Relaxed structures: Al2PAs

In Al2PAs, a fraction x of the Al atoms was replaced by Ga. Every composition used one cell of 8 atoms with 4 of these sites, and the atoms and the lattice relaxed.

Al3GaP2As2 (Pm), relaxed in PBEsol:
{"group": "Pm", "cell": {"a": 5.561, "b": 3.938, "c": 7.874, "beta": 90.03}, "sites": [["Al", "1a", 0.0083, 0, 0.6186], ["Al", "1b", 0.4916, 0.5, 0.8686], ["Al", "1b", 0.5084, 0.5, 0.3812], ["As", "1a", 0.7503, 0, 0.8716], ["As", "1b", 0.2501, 0.5, 0.1286], ["Ga", "1a", 0.9917, 0, 0.1318], ["P", "1a", 0.7497, 0, 0.3788], ["P", "1b", 0.2499, 0.5, 0.6208]]}

AlGaPAs (Pm), relaxed in PBEsol:
{"group": "Pm", "cell": {"a": 5.553, "b": 3.933, "c": 7.868, "beta": 90.0}, "sites": [["Al", "1b", 0.4915, 0.5, 0.3817], ["Al", "1b", 0.5087, 0.5, 0.868], ["As", "1a", 0.2498, 0, 0.8714], ["As", "1b", 0.7492, 0.5, 0.1287], ["Ga", "1a", 0.0082, 0, 0.1318], ["Ga", "1a", 0.992, 0, 0.6185], ["P", "1a", 0.25, 0, 0.3791], ["P", "1b", 0.7507, 0.5, 0.6208]]}

AlGa3P2As2 (Pm), relaxed in PBEsol:
{"group": "Pm", "cell": {"a": 5.549, "b": 3.929, "c": 7.858, "beta": 90.03}, "sites": [["Al", "1a", 0.0092, 0, 0.6183], ["As", "1a", 0.7506, 0, 0.8716], ["As", "1b", 0.2493, 0.5, 0.1286], ["Ga", "1a", 0.9908, 0, 0.1322], ["Ga", "1b", 0.4916, 0.5, 0.8688], ["Ga", "1b", 0.5083, 0.5, 0.3809], ["P", "1a", 0.7495, 0, 0.3789], ["P", "1b", 0.2507, 0.5, 0.6208]]}

Ga2PAs (Pmn21), relaxed in PBEsol:
{"group": "Pmn2_1", "cell": {"a": 3.923, "b": 7.848, "c": 5.542}, "sites": [["As", "2a", 0, 0.1286, 0.7504], ["Ga", "2a", 0, 0.3818, 0.0085], ["Ga", "2a", 0, 0.8679, 0.9913], ["P", "2a", 0, 0.6208, 0.7498]]}
